Relaxed structures: Ca3Mg2Al7

Films of Ca3Mg2Al7 with (100) faces were cut to different thicknesses. Each has the bulk's composition, and bare surfaces. Indices refer to the conventional cell of the ordered crystal (C2/m). The in-plane lattice was held at the bulk's, and all atoms relaxed.

The (100) surface of Ca3Mg2Al7 (C2/m), 4.6 Å film, relaxed in PBEsol:
12
Lattice="9.6651 0 0 0 5.6717 0 0 0 16.0599" pbc="T T F"
Mg 1.09 0 6.154
Ca 5.414 2.836 6.577
Al 8.423 1.475 6.735
Al 8.423 4.197 6.735
Al 3.649 0 7.198
Al 6.493 0 8.03
Ca 1.66 2.836 8.03
Al 9.337 0 8.862
Al 4.563 1.475 9.325
Al 4.563 4.197 9.325
Ca 7.572 2.836 9.483
Mg 2.231 0 9.906

The (100) surface of Ca3Mg2Al7 (C2/m), 9.2 Å film, relaxed in PBEsol:
24
Lattice="9.6651 0 0 0 5.6717 0 0 0 20.6728" pbc="T T F"
Mg 1.195 0 6.307
Al 8.457 1.466 6.625
Ca 5.361 2.836 6.624
Al 8.457 4.206 6.625
Al 3.831 0 7.224
Al 6.529 0 7.937
Ca 1.57 2.836 8.064
Al 9.199 0 8.879
Ca 7.653 2.836 9.372
Al 4.694 1.454 9.461
Al 4.694 4.217 9.461
Mg 2.261 0 9.578
Mg 2.72 2.836 11.095
Al 0.287 1.381 11.212
Al 0.287 4.29 11.212
Ca 6.993 0 11.301
Al 5.447 2.836 11.794
Ca 3.411 0 12.609
Al 8.117 2.836 12.736
Al 1.15 2.836 13.449
Ca 9.285 0 14.049
Al 6.19 1.37 14.048
Al 6.19 4.302 14.048
Mg 3.786 2.836 14.366

The (100) surface of Ca3Mg2Al7 (C2/m), 13.8 Å film, relaxed in PBEsol:
36
Lattice="9.6651 0 0 0 5.6717 0 0 0 25.2857" pbc="T T F"
Mg 1.194 0 6.295
Al 8.445 1.457 6.593
Ca 5.357 2.836 6.632
Al 8.445 4.215 6.593
Al 3.823 0 7.233
Al 6.526 0 7.935
Ca 1.549 2.836 8.094
Al 9.2 0 8.851
Ca 7.648 2.836 9.351
Al 4.711 1.456 9.467
Al 4.711 4.216 9.467
Mg 2.274 0 9.579
Al 0.292 1.397 11.119
Mg 2.747 2.836 11.124
Al 0.292 4.275 11.119
Ca 6.97 0 11.329
Al 5.52 2.836 11.798
Ca 3.321 0 12.643
Al 8.153 2.836 12.643
Al 1.121 2.836 13.487
Ca 9.336 0 13.956
Al 6.349 1.397 14.167
Mg 3.894 2.836 14.161
Al 6.349 4.275 14.167
Mg 4.367 0 15.707
Al 1.93 1.456 15.818
Al 1.93 4.216 15.818
Ca 8.658 2.836 15.934
Al 7.107 0 16.435
Ca 5.093 2.836 17.191
Al 0.115 0 17.351
Al 2.818 0 18.053
Al 7.861 1.457 18.693
Ca 1.285 2.836 18.654
Al 7.861 4.215 18.693
Mg 5.447 0 18.99
